Relaxed structures: ScRhNiZn

In ScRhNiZn, one Ni atom in 8 was replaced by Fe, Co or Pd. All runs used one cell of 32 atoms, in which the atoms and the lattice relaxed.

ScRhNiZn (F-43m), relaxed in PBEsol (our DFT code):
{"group": "F-43m", "cell": {"a": 6.055}, "sites": [["Ni", "4d", 0.25, 0.25, 0.75], ["Rh", "4c", 0.25, 0.25, 0.25], ["Sc", "4a", 0, 0, 0], ["Zn", "4b", 0, 0, 0.5]]}

ScRhNiZn (F-43m), relaxed in optPBE-vdW (VASP):
{"group": "F-43m", "cell": {"a": 6.167}, "sites": [["Ni", "4d", 0.25, 0.25, 0.75], ["Rh", "4c", 0.25, 0.25, 0.25], ["Sc", "4a", 0, 0, 0], ["Zn", "4b", 0, 0, 0.5]]}

ScRhNiZn (F-43m), relaxed in r2SCAN+rVV10 (our DFT code):
{"group": "F-43m", "cell": {"a": 6.067}, "sites": [["Ni", "4d", 0.25, 0.25, 0.75], ["Rh", "4c", 0.25, 0.25, 0.25], ["Sc", "4a", 0, 0, 0], ["Zn", "4b", 0, 0, 0.5]]}

ScRhNiZn (F-43m), relaxed in HSE06 (our DFT code):
{"group": "F-43m", "cell": {"a": 6.106}, "sites": [["Ni", "4d", 0.25, 0.25, 0.75], ["Rh", "4c", 0.25, 0.25, 0.25], ["Sc", "4a", 0, 0, 0], ["Zn", "4b", 0, 0, 0.5]]}

ScRhNiZn (F-43m), relaxed in HSEsol (our DFT code):
{"group": "F-43m", "cell": {"a": 6.042}, "sites": [["Ni", "4d", 0.25, 0.25, 0.75], ["Rh", "4c", 0.25, 0.25, 0.25], ["Sc", "4a", 0, 0, 0], ["Zn", "4b", 0, 0, 0.5]]}

Fe substituting for Ni in ScRhNiZn (F-43m), 1 in 8, relaxed in r2SCAN (our DFT code):
{"group": "F-43m", "cell": {"a": 12.173}, "sites": [["Fe", "4d", 0.25, 0.25, 0.75], ["Ni", "4c", 0.25, 0.25, 0.25], ["Ni", "24f", 0, 0, 0.2498], ["Rh", "4a", 0, 0, 0], ["Rh", "4b", 0, 0, 0.5], ["Rh", "24g", 0.0009, 0.25, 0.25], ["Sc", "16e", 0.1251, 0.1251, 0.1251], ["Sc", "16e", 0.1265, 0.1265, 0.6265], ["Zn", "16e", 0.1253, 0.1253, 0.3747], ["Zn", "16e", 0.1263, 0.1263, 0.8737]]}

Fe substituting for Ni in ScRhNiZn (F-43m), 1 in 8, relaxed in PBEsol (our DFT code):
{"group": "F-43m", "cell": {"a": 12.102}, "sites": [["Fe", "4d", 0.25, 0.25, 0.75], ["Ni", "4c", 0.25, 0.25, 0.25], ["Ni", "24f", 0, 0, 0.2498], ["Rh", "4a", 0, 0, 0], ["Rh", "4b", 0, 0, 0.5], ["Rh", "24g", 0.0008, 0.25, 0.25], ["Sc", "16e", 0.1251, 0.1251, 0.1251], ["Sc", "16e", 0.1266, 0.1266, 0.6266], ["Zn", "16e", 0.1251, 0.1251, 0.3749], ["Zn", "16e", 0.126, 0.126, 0.874]]}

Fe substituting for Ni in ScRhNiZn (F-43m), 1 in 8, relaxed in optPBE-vdW (VASP):
{"group": "F-43m", "cell": {"a": 12.322}, "sites": [["Fe", "4d", 0.25, 0.25, 0.75], ["Ni", "4c", 0.25, 0.25, 0.25], ["Ni", "24f", 0, 0, 0.2498], ["Rh", "4a", 0, 0, 0], ["Rh", "4b", 0, 0, 0.5], ["Rh", "24g", 0.0008, 0.25, 0.25], ["Sc", "16e", 0.1251, 0.1251, 0.1251], ["Sc", "16e", 0.1267, 0.1267, 0.6267], ["Zn", "16e", 0.1251, 0.1251, 0.3749], ["Zn", "16e", 0.1261, 0.1261, 0.8739]]}

Fe substituting for Ni in ScRhNiZn (F-43m), 1 in 8, relaxed in r2SCAN+rVV10 (our DFT code):
{"group": "F-43m", "cell": {"a": 12.128}, "sites": [["Fe", "4d", 0.25, 0.25, 0.75], ["Ni", "4c", 0.25, 0.25, 0.25], ["Ni", "24f", 0, 0, 0.2498], ["Rh", "4a", 0, 0, 0], ["Rh", "4b", 0, 0, 0.5], ["Rh", "24g", 0.0009, 0.25, 0.25], ["Sc", "16e", 0.1251, 0.1251, 0.1251], ["Sc", "16e", 0.1265, 0.1265, 0.6265], ["Zn", "16e", 0.1252, 0.1252, 0.3748], ["Zn", "16e", 0.1262, 0.1262, 0.8738]]}

Fe substituting for Ni in ScRhNiZn (F-43m), 1 in 8, relaxed in HSE06 (our DFT code):
{"group": "F-43m", "cell": {"a": 12.211}, "sites": [["Fe", "4d", 0.25, 0.25, 0.75], ["Ni", "4c", 0.25, 0.25, 0.25], ["Ni", "24f", 0, 0, 0.2499], ["Rh", "4a", 0, 0, 0], ["Rh", "4b", 0, 0, 0.5], ["Rh", "24g", 0.0011, 0.25, 0.25], ["Sc", "16e", 0.1251, 0.1251, 0.1251], ["Sc", "16e", 0.1266, 0.1266, 0.6266], ["Zn", "16e", 0.1256, 0.1256, 0.3744], ["Zn", "16e", 0.1268, 0.1268, 0.8732]]}

Fe substituting for Ni in ScRhNiZn (F-43m), 1 in 8, relaxed in HSEsol (our DFT code):
{"group": "F-43m", "cell": {"a": 12.081}, "sites": [["Fe", "4d", 0.25, 0.25, 0.75], ["Ni", "4c", 0.25, 0.25, 0.25], ["Ni", "24f", 0, 0, 0.2499], ["Rh", "4a", 0, 0, 0], ["Rh", "4b", 0, 0, 0.5], ["Rh", "24g", 0.0012, 0.25, 0.25], ["Sc", "16e", 0.1251, 0.1251, 0.1251], ["Sc", "16e", 0.1267, 0.1267, 0.6267], ["Zn", "16e", 0.1255, 0.1255, 0.3745], ["Zn", "16e", 0.1267, 0.1267, 0.8733]]}

Co substituting for Ni in ScRhNiZn (F-43m), 1 in 8, relaxed in r2SCAN (our DFT code):
{"group": "F-43m", "cell": {"a": 12.168}, "sites": [["Co", "4d", 0.25, 0.25, 0.75], ["Ni", "4c", 0.25, 0.25, 0.25], ["Ni", "24f", 0, 0, 0.25], ["Rh", "4a", 0, 0, 0], ["Rh", "4b", 0, 0, 0.5], ["Rh", "24g", 0.0004, 0.25, 0.25], ["Sc", "16e", 0.125, 0.125, 0.125], ["Sc", "16e", 0.126, 0.126, 0.626], ["Zn", "16e", 0.125, 0.125, 0.375], ["Zn", "16e", 0.1257, 0.1257, 0.8743]]}

Co substituting for Ni in ScRhNiZn (F-43m), 1 in 8, relaxed in PBEsol (our DFT code):
{"group": "F-43m", "cell": {"a": 12.099}, "sites": [["Co", "4d", 0.25, 0.25, 0.75], ["Ni", "4c", 0.25, 0.25, 0.25], ["Ni", "24f", 0, 0, 0.25], ["Rh", "4a", 0, 0, 0], ["Rh", "4b", 0, 0, 0.5], ["Rh", "24g", 0.0004, 0.25, 0.25], ["Sc", "16e", 0.125, 0.125, 0.125], ["Sc", "16e", 0.1261, 0.1261, 0.6261], ["Zn", "16e", 0.1249, 0.1249, 0.3751], ["Zn", "16e", 0.1256, 0.1256, 0.8744]]}

Co substituting for Ni in ScRhNiZn (F-43m), 1 in 8, relaxed in optPBE-vdW (VASP):
{"group": "F-43m", "cell": {"a": 12.32}, "sites": [["Co", "4d", 0.25, 0.25, 0.75], ["Ni", "4c", 0.25, 0.25, 0.25], ["Ni", "24f", 0, 0, 0.25], ["Rh", "4a", 0, 0, 0], ["Rh", "4b", 0, 0, 0.5], ["Rh", "24g", 0.0004, 0.25, 0.25], ["Sc", "16e", 0.125, 0.125, 0.125], ["Sc", "16e", 0.1261, 0.1261, 0.6261], ["Zn", "16e", 0.1249, 0.1249, 0.3751], ["Zn", "16e", 0.1256, 0.1256, 0.8744]]}

Co substituting for Ni in ScRhNiZn (F-43m), 1 in 8, relaxed in r2SCAN+rVV10 (our DFT code):
{"group": "F-43m", "cell": {"a": 12.123}, "sites": [["Co", "4d", 0.25, 0.25, 0.75], ["Ni", "4c", 0.25, 0.25, 0.25], ["Ni", "24f", 0, 0, 0.25], ["Rh", "4a", 0, 0, 0], ["Rh", "4b", 0, 0, 0.5], ["Rh", "24g", 0.0004, 0.25, 0.25], ["Sc", "16e", 0.125, 0.125, 0.125], ["Sc", "16e", 0.126, 0.126, 0.626], ["Zn", "16e", 0.125, 0.125, 0.375], ["Zn", "16e", 0.1256, 0.1256, 0.8744]]}

Co substituting for Ni in ScRhNiZn (F-43m), 1 in 8, relaxed in HSE06 (our DFT code):
{"group": "F-43m", "cell": {"a": 12.201}, "sites": [["Co", "4d", 0.25, 0.25, 0.75], ["Ni", "4c", 0.25, 0.25, 0.25], ["Ni", "24f", 0, 0, 0.25], ["Rh", "4a", 0, 0, 0], ["Rh", "4b", 0, 0, 0.5], ["Rh", "24g", 0.0003, 0.25, 0.25], ["Sc", "16e", 0.125, 0.125, 0.125], ["Sc", "16e", 0.1261, 0.1261, 0.6261], ["Zn", "16e", 0.1251, 0.1251, 0.3749], ["Zn", "16e", 0.1258, 0.1258, 0.8742]]}

Co substituting for Ni in ScRhNiZn (F-43m), 1 in 8, relaxed in HSEsol (our DFT code):
{"group": "F-43m", "cell": {"a": 12.072}, "sites": [["Co", "4d", 0.25, 0.25, 0.75], ["Ni", "4c", 0.25, 0.25, 0.25], ["Ni", "24f", 0, 0, 0.25], ["Rh", "4a", 0, 0, 0], ["Rh", "4b", 0, 0, 0.5], ["Rh", "24g", 0.0004, 0.25, 0.25], ["Sc", "16e", 0.125, 0.125, 0.125], ["Sc", "16e", 0.1261, 0.1261, 0.6261], ["Zn", "16e", 0.1251, 0.1251, 0.3749], ["Zn", "16e", 0.1258, 0.1258, 0.8742]]}

Pd substituting for Ni in ScRhNiZn (F-43m), 1 in 8, relaxed in r2SCAN (our DFT code):
{"group": "F-43m", "cell": {"a": 12.217}, "sites": [["Ni", "4c", 0.25, 0.25, 0.25], ["Ni", "24f", 0, 0, 0.2498], ["Pd", "4d", 0.25, 0.25, 0.75], ["Rh", "4a", 0, 0, 0], ["Rh", "4b", 0, 0, 0.5], ["Rh", "24g", 0.0004, 0.25, 0.25], ["Sc", "16e", 0.1231, 0.1231, 0.6231], ["Sc", "16e", 0.1253, 0.1253, 0.1253], ["Zn", "16e", 0.123, 0.123, 0.877], ["Zn", "16e", 0.1253, 0.1253, 0.3747]]}

Pd substituting for Ni in ScRhNiZn (F-43m), 1 in 8, relaxed in PBEsol (our DFT code):
{"group": "F-43m", "cell": {"a": 12.147}, "sites": [["Ni", "4c", 0.25, 0.25, 0.25], ["Ni", "24f", 0, 0, 0.2499], ["Pd", "4d", 0.25, 0.25, 0.75], ["Rh", "4a", 0, 0, 0], ["Rh", "4b", 0, 0, 0.5], ["Rh", "24g", 0.0002, 0.25, 0.25], ["Sc", "16e", 0.1231, 0.1231, 0.6231], ["Sc", "16e", 0.1253, 0.1253, 0.1253], ["Zn", "16e", 0.123, 0.123, 0.877], ["Zn", "16e", 0.1253, 0.1253, 0.3747]]}

Pd substituting for Ni in ScRhNiZn (F-43m), 1 in 8, relaxed in optPBE-vdW (VASP):
{"group": "F-43m", "cell": {"a": 12.37}, "sites": [["Ni", "4c", 0.25, 0.25, 0.25], ["Ni", "24f", 0, 0, 0.2499], ["Pd", "4d", 0.25, 0.25, 0.75], ["Rh", "4a", 0, 0, 0], ["Rh", "4b", 0, 0, 0.5], ["Rh", "24g", 0.0003, 0.25, 0.25], ["Sc", "16e", 0.1231, 0.1231, 0.6231], ["Sc", "16e", 0.1253, 0.1253, 0.1253], ["Zn", "16e", 0.123, 0.123, 0.877], ["Zn", "16e", 0.1254, 0.1254, 0.3746]]}

Pd substituting for Ni in ScRhNiZn (F-43m), 1 in 8, relaxed in r2SCAN+rVV10 (our DFT code):
{"group": "F-43m", "cell": {"a": 12.171}, "sites": [["Ni", "4c", 0.25, 0.25, 0.25], ["Ni", "24f", 0, 0, 0.2498], ["Pd", "4d", 0.25, 0.25, 0.75], ["Rh", "4a", 0, 0, 0], ["Rh", "4b", 0, 0, 0.5], ["Rh", "24g", 0.0003, 0.25, 0.25], ["Sc", "16e", 0.1231, 0.1231, 0.6231], ["Sc", "16e", 0.1253, 0.1253, 0.1253], ["Zn", "16e", 0.123, 0.123, 0.877], ["Zn", "16e", 0.1253, 0.1253, 0.3747]]}

Pd substituting for Ni in ScRhNiZn (F-43m), 1 in 8, relaxed in HSE06 (our DFT code):
{"group": "F-43m", "cell": {"a": 12.25}, "sites": [["Ni", "4c", 0.25, 0.25, 0.25], ["Ni", "24f", 0, 0, 0.2499], ["Pd", "4d", 0.25, 0.25, 0.75], ["Rh", "4a", 0, 0, 0], ["Rh", "4b", 0, 0, 0.5], ["Rh", "24g", 0.0004, 0.25, 0.25], ["Sc", "16e", 0.1232, 0.1232, 0.6232], ["Sc", "16e", 0.1253, 0.1253, 0.1253], ["Zn", "16e", 0.1231, 0.1231, 0.8769], ["Zn", "16e", 0.1253, 0.1253, 0.3747]]}

Pd substituting for Ni in ScRhNiZn (F-43m), 1 in 8, relaxed in HSEsol (our DFT code):
{"group": "F-43m", "cell": {"a": 12.121}, "sites": [["Ni", "4c", 0.25, 0.25, 0.25], ["Ni", "24f", 0, 0, 0.2498], ["Pd", "4d", 0.25, 0.25, 0.75], ["Rh", "4a", 0, 0, 0], ["Rh", "4b", 0, 0, 0.5], ["Rh", "24g", 0.0003, 0.25, 0.25], ["Sc", "16e", 0.1231, 0.1231, 0.6231], ["Sc", "16e", 0.1253, 0.1253, 0.1253], ["Zn", "16e", 0.1231, 0.1231, 0.8769], ["Zn", "16e", 0.1254, 0.1254, 0.3746]]}
